Computed properties of In6As5N (P31m)

In6As5N was built from InN (P63mc) by replacing 83.3% of the N by As in an ordered pattern.

How was it computed?
VASP relaxed the cell in r2SCAN, with PBE PAW potentials (N, As, In_d), a 520 eV cutoff, Gaussian smearing of 0.02 eV. A copy was also relaxed with PBEsol (VASP) and the machine-learned potential PET-OMat-S+D3(BJ).

Computing times, on virtual CPUs of a shared Intel Xeon server
Method | k-points | One run
r2SCAN (VASP) | 4×4×4 | 5.6 min on 2 CPUs
PBEsol (VASP) | 4×4×4 | 4 min on 1 CPU
rSCAN (VASP) | 4×4×4 | 8.8 min on 1 CPU
HSE06 (VASP) | 3×3×2 | 6.3 min on 8 CPUs
PET-OMat-S+D3(BJ) | n/a | under 1 s on 1 CPU
One run is the wall time to compute the 12-atom cell from scratch, at fixed geometry with those k-points, plus any analysis of its bands, orbitals and charges, which differs between methods.

The hardness isn't simulated, but is estimated as 0.151 times the shear modulus, by Teter's empirical rule. In tests on known covalent crystals, that was typically within 20% of the measured hardness, and at times 50% off. It leaves out the hardening of real samples by alloying, dopants and other defects.

Where are the atoms?
The crystal is trigonal, P31m (No. 157), with a = 7.230 Å, c = 6.847 Å. Its sites are As 2b (1/3, 2/3, 0.122), 3c (0, 0.3164, 0.624); N 1a (0, 0, 0.118); In 2b (1/3, 2/3, 0.507), 1a (0, 0, 0.438), 3c (0, 0.2893, 0.011).

What is known of its stability?
At 0 K, PBEsol finds no imaginary vibration at the zone centre.

What does the calculation predict?
Property | r2SCAN | PBEsol | PET-OMat-S+D3(BJ)
Formation energy (eV/atom) | −0.290 | −0.116 | −0.102
Volume per atom (Å³) | 25.83 | 25.56 | 25.92
Bulk modulus (GPa) | n/a | 64 | 60
Vickers hardness estimate (GPa) | n/a | 4.1 | 3.8
Shear modulus (GPa) | n/a | 27 | 25
Debye temperature from elasticity (K) | n/a | 243 | 237
Highest TO phonon at Γ (cm⁻¹) | n/a | 479 | 468

It has no band gap in r2SCAN.